Relaxed structures from a DFT study of InAs (F-43m) with Zn on 6.25% of the In sites (1.1×10²¹ cm⁻³); periodic array of neutral dopants, at the undoped r2SCAN+rVV10 lattice

They can include metastable forms, forms that only their symmetry keeps from distorting, and reference structures, such as a clean host or a free molecule. Many lattices were held, and may come from another functional.

A doped cell (In15ZnAs16), relaxed in r2SCAN on the undoped crystal's lattice:
{"group": "I-43m", "cell": {"a": 12.165}, "sites": [["As", "8c", 0.1178, 0.1178, 0.1178], ["As", "24g", 0.1253, 0.3744, 0.3744], ["In", "6b", 0, 0, 0.5], ["In", "24g", 0.0022, 0.2474, 0.2474], ["Zn", "2a", 0, 0, 0]]}
